Computed properties of HfPd2Sb (Fm-3m)

HfPd2Sb was built from MnPd2Sb (Fm-3m) by replacing Mn by Hf.

The geometry is from PBE (VASP, 520 eV cutoff) under symmetry constraints. Values from the machine-learned potential MACE-MPA-0 follow a separate relaxation.

Computing times, on virtual CPUs of a shared server
Method | k-points | Work | Runs | Total CPU time
PBE (VASP) | 11×11×11 | 6 cells of 4 atoms, relaxed, some with phonons | 37 | 79 min
revTPSS (VASP) | 11×11×11 | 6 cells of 4 atoms, fixed geometry | 24 | 54 min
MACE-MPA-0 | n/a | 6 cells of 4 atoms, relaxed, some with phonons and elastic constants | 44 | under 20 s
This crystal was computed as one of a series. A total includes any relaxation, mostly from another method's geometry, and further runs for band edges, spin states, other properties or references, whose cells and meshes can differ.

A machine-learned potential finds that this structure, once disturbed, distorts and gains at least 37 meV per atom. The Fermi velocity is from interpolated bands, which at times puts it 10 to 20% too low. The density of states is a broadened average over interpolated bands, and can be 20% or more from the value at the Fermi level itself.

The crystal is cubic (Fm-3m). Its primitive cell in extended XYZ format, in Å:
4
Lattice="0 3.3242 3.3242 3.3242 0 3.3242 3.3242 3.3242 0" pbc="T T T"
Hf 0 0 0
Pd 4.986 4.986 4.986
Pd 1.662 1.662 1.662
Sb 3.324 3.324 3.324

At 0 K, PBE finds no imaginary vibration at the zone centre, though MACE-MPA-0 finds it unstable, with imaginary vibration in a supercell of 32 atoms (down to 62i cm⁻¹).

Formation energy (eV/atom): PBE gives −0.560, MACE-MPA-0 gives −0.608
Volume per atom (Å³): PBE gives 18.37, MACE-MPA-0 gives 18.30
Bulk modulus (GPa): MACE-MPA-0 gives 136
Density of states at E_F (states/eV per atom): PBE gives 0.38
Highest phonon at Γ (cm⁻¹): PBE gives 117, MACE-MPA-0 gives 126
Mean Fermi velocity (10⁵ m/s): PBE gives 6.1

It has no band gap in PBE, and the states at the Fermi level are mainly Hf d and Pd d.